Relaxed structures: Nb3Al

In Nb3Al, a fraction x of the Al atoms was replaced by Sn. Every composition used one cell of 8 atoms with 2 of these sites, and the atoms and the lattice relaxed.

Nb6AlSn (Pm-3), relaxed in LAK (VASP):
{"group": "Pm-3", "cell": {"a": 5.317}, "sites": [["Al", "1b", 0.5, 0.5, 0.5], ["Nb", "6f", 0, 0.5, 0.2578], ["Sn", "1a", 0, 0, 0]]}

Nb6AlSn (Pm-3), relaxed in OFR2 (VASP):
{"group": "Pm-3", "cell": {"a": 5.212}, "sites": [["Al", "1b", 0.5, 0.5, 0.5], ["Nb", "6f", 0, 0.5, 0.2581], ["Sn", "1a", 0, 0, 0]]}

Nb3Sn (Pm-3n), relaxed in LAK (VASP):
{"group": "Pm-3n", "cell": {"a": 5.383}, "sites": [["Nb", "6c", 0, 0.5, 0.25], ["Sn", "2a", 0, 0, 0]]}
